Tetragonal Mg4Bi2O from first principles

This crystal was derived from Ca4Bi2O (I4/mmm) by replacing Ca by Mg.

Method
Structure relaxed by r2SCAN in our DFT code. Also run on that structure: the hybrid HISS+SOC (our DFT code). Relaxed separately: PBEsol (our DFT code) and the machine-learned potential MACE-MPA-0.

Computing times, on virtual CPUs of a shared AMD EPYC server
Method | k-points | One run
r2SCAN (our DFT code) | 8×8×8 | 54 s on 1 CPU
PBEsol (our DFT code) | 8×8×8 | 35 s on 1 CPU
r2SCAN+rVV10 (our DFT code) | 8×8×8 | 31 s on 1 CPU
TASK (VASP) | 8×8×8 | not given
HISS+SOC (our DFT code) | 5×5×5 | 1.8 min on 8 CPUs
HSE06 (VASP) | 5×5×5 | not given
MACE-MPA-0 | n/a | under 1 s on 1 CPU
One run is the wall time to compute the 7-atom cell from scratch, at fixed geometry with those k-points, plus any analysis of its bands, orbitals and charges, which differs between methods.

HISS is a doubly range-separated hybrid on PBE, with exact exchange only at middle range.

Structure
{"space_group": "I4/mmm (No. 139)", "abc_angstrom": [4.405, 4.405, 14.639], "angles": [90, 90, 90], "sites": [["O", "2a", 0, 0, 0], ["Mg", "4c", 0, 0.5, 0], ["Mg", "4e", 0, 0, 0.15], ["Bi", "4e", 0, 0, 0.3533]]}

Properties
Property | r2SCAN | PBEsol | HISS+SOC | MACE-MPA-0
Band gap (eV) | 0.25 | 0.00 | 0.48 | n/a
Formation energy (eV/atom) | −0.966 | −0.891 | n/a | −0.891
Volume per atom (Å³) | 20.29 | 20.23 | n/a | 20.30
Bulk modulus (GPa) | n/a | 57 | n/a | 42
Shear modulus (GPa) | n/a | 26 | n/a | 27
Debye temperature from elasticity (K) | n/a | 248 | n/a | 253
Highest TO phonon at Γ (cm⁻¹) | 364 | 340 | n/a | 384

TASK in the program VASP disagrees on the band gap, giving 1.28 eV.

Stability
At 0 K, r2SCAN finds no imaginary vibration at the zone centre.